Relaxed structures: NbIr2Co

In NbIr2Co, one Co atom in 8 was replaced by Mn or Fe. All runs used one cell of 32 atoms, in which the atoms and the lattice relaxed.

Mn substituting for Co in NbIr2Co (P4/mmm), 1 in 8, spin-polarized, relaxed in r2SCAN (doubtful):
{"group": "I4/mmm", "cell": {"a": 7.79, "c": 14.958}, "sites": [["Co", "2b", 0, 0, 0.5], ["Co", "4c", 0, 0.5, 0], ["Co", "4d", 0, 0.5, 0.25], ["Co", "4e", 0, 0, 0.2478], ["Ir", "16n", 0, 0.2499, 0.374], ["Ir", "16n", 0, 0.2506, 0.1237], ["Mn", "2a", 0, 0, 0], ["Nb", "8f", 0.25, 0.25, 0.25], ["Nb", "8h", 0.2421, 0.2421, 0.5]]}

Mn substituting for Co in NbIr2Co (P4/mmm), 1 in 8, spin-polarized, relaxed in PBEsol:
{"group": "I4/mmm", "cell": {"a": 7.649, "c": 15.038}, "sites": [["Co", "2a", 0, 0, 0], ["Co", "4c", 0, 0.5, 0], ["Co", "4d", 0, 0.5, 0.25], ["Co", "4e", 0, 0, 0.2505], ["Ir", "16n", 0, 0.2501, 0.1255], ["Ir", "16n", 0, 0.2508, 0.3754], ["Mn", "2b", 0, 0, 0.5], ["Nb", "8f", 0.25, 0.25, 0.25], ["Nb", "8h", 0.2487, 0.2487, 0]]}

Fe substituting for Co in NbIr2Co (P4/mmm), 1 in 8, relaxed in r2SCAN:
{"group": "I4/mmm", "cell": {"a": 7.684, "c": 15.076}, "sites": [["Co", "2a", 0, 0, 0], ["Co", "4c", 0, 0.5, 0], ["Co", "4d", 0, 0.5, 0.25], ["Co", "4e", 0, 0, 0.2497], ["Fe", "2b", 0, 0, 0.5], ["Ir", "16n", 0, 0.2502, 0.125], ["Ir", "16n", 0, 0.2503, 0.3749], ["Nb", "8f", 0.25, 0.25, 0.25], ["Nb", "8h", 0.2487, 0.2487, 0.5]]}

Fe substituting for Co in NbIr2Co (P4/mmm), 1 in 8, relaxed in PBEsol:
{"group": "I4/mmm", "cell": {"a": 7.633, "c": 15.065}, "sites": [["Co", "2a", 0, 0, 0], ["Co", "4c", 0, 0.5, 0], ["Co", "4d", 0, 0.5, 0.25], ["Co", "4e", 0, 0, 0.2497], ["Fe", "2b", 0, 0, 0.5], ["Ir", "16n", 0, 0.2502, 0.1251], ["Ir", "16n", 0, 0.2502, 0.375], ["Nb", "8f", 0.25, 0.25, 0.25], ["Nb", "8h", 0.249, 0.249, 0.5]]}
